Er3NiSi3 (C2/m)

The starting structure is Materials Project mp-569818.

VASP relaxed the atoms and the lattice in PBE, with PBE PAW potentials (Si, Ni_pv, Er_3), a 520 eV cutoff, Gaussian smearing of 0.1 eV and 7×7×2 k-points along the computed cell's own vectors. The spins are collinear and spin–orbit coupling is left out, so no moment has an orbital part. An atom's moment is the part within a sphere round it, so the atoms' moments needn't add up to the cell's.

Computing times, on virtual CPUs of a shared server
Method | k-points | Work | Runs | Total CPU time
PBE (VASP) | 7×7×2 | 1 cell of 14 atoms, relaxed | 5 | 6 h
A total includes any relaxation, mostly from another method's geometry, and further runs for band edges, spin states, other properties or references, whose cells and meshes can differ.

The 4f electrons of Er are frozen in the core, as in Er³⁺, so no computed moment includes theirs. By Hund's rules the free ion has 9 μB, from spin and orbit together, and a crystal's field can lower that. The PBE formation energy is against the pure elements, each relaxed by the same method, and has no fitted corrections. In a test on known compounds, such values lay typically 0.05 eV per atom from measured enthalpies, and over 0.18 in one case of ten. It doesn't show whether the crystal is stable against other compounds.

The crystal is monoclinic, C2/m (No. 12), with a = 10.261 Å, b = 4.161 Å, c = 13.417 Å, β = 110.5°. These and the sites are of the conventional cell, and the computed one has 14 atoms.

Element | Site | Position | Spin moment in PBE, without the 4f electrons of Er (μB)
Si | 4i | 0.1363, 0, 0.5427 | 0.00
Si | 4i | 0.0463, 0, 0.2364 | 0.00
Si | 4i | 0.1146, 0, 0.0760 | 0.00
Ni | 4i | 0.2472, 0, 0.4029 | 0.00
Er | 4i | 0.5294, 0, 0.3800 | 0.00
Er | 4i | 0.3985, 0, 0.0787 | 0.00
Er | 4i | 0.7471, 0, 0.2275 | 0.00

Property | Method and value
Net spin moment of the 14-atom cell, without the 4f electrons of Er | PBE gives 0.00 μB
Formation energy | PBE gives −0.831 eV/atom
Volume | PBE gives 19.16 Å³ per atom

In PBE the state given has no atom with a moment of 0.1 μB or more, and no gap or one of under 0.1 eV. Its spins started with sizes of 1.5 μB on Ni. The crystal was first relaxed from a start with parallel spins, and two other patterns of signs were then tried at that geometry. Both ended with much the same moments as the first. An order that wasn't tried may lie lower. The relaxation kept the symmetry of the atoms and their starting spins. Any distortions of under 0.02 Å were then averaged out.